Crystal record: CaAs2 (C2/m)

This crystal was built from CaAs2 (P21/m) by relaxing it anew from a structure of space group C2/m.

Method
We optimised the atoms and lattice with plane-wave r2SCAN in VASP, keeping the symmetry. For comparison we relaxed it with PBEsol (Quantum ESPRESSO) and the machine-learned potential SevenNet-0.

Computing times, on virtual CPUs of a shared Intel Xeon server
Method | k-points | One run
r2SCAN (VASP) | 10×10×5 | not given
r2SCAN (GPAW) | 10×10×5 | 4 min on 8 CPUs
PBEsol (Quantum ESPRESSO) | 10×10×5 | not given
rSCAN (GPAW) | 10×10×5 | 11 min on 4 CPUs
HLE17 (VASP) | 10×10×5 | not given
HSE06 (VASP) | 10×10×6 | not given
SevenNet-0 | n/a | under 1 s on 1 CPU
One run is the wall time to compute the 6-atom cell from scratch, at fixed geometry with those k-points, plus any analysis of its bands, orbitals and charges, which differs between methods. HSE06 (VASP) takes its exact exchange from every second k-point along each axis.

The density of states is a broadened average over interpolated bands, and can be 20% or more from the value at the Fermi level itself.

Structure
The crystal is monoclinic (C2/m). Its primitive cell in POSCAR format:
CaAs2
1.0
5.3903 -1.8736 0.0879
5.3903 1.8736 0.0879
-0.323 0 7.223
Ca As
2 4
Direct
0.1166 0.1166 0.2804
0.8834 0.8834 0.7196
0.1771 0.1771 0.8704
0.8229 0.8229 0.1296
0.3955 0.3955 0.3421
0.6045 0.6045 0.6579

Properties
Property | Method and value
Formation energy (eV/atom) | r2SCAN gives −0.756, PBEsol gives −0.664, SevenNet-0 gives −0.724
Volume per atom (Å³) | r2SCAN gives 24.33, PBEsol gives 23.36, SevenNet-0 gives 24.41
Density of states at E_F (states/eV per atom) | r2SCAN gives 0.24, PBEsol gives 0.29

It has no band gap in r2SCAN, and the states at the Fermi level are mainly As p. It has none in HSE06 either.

Stability
At 0 K, SevenNet-0 finds it unstable against strain. In r2SCAN another structure, of space group P21/m, lies 110 meV/atom lower.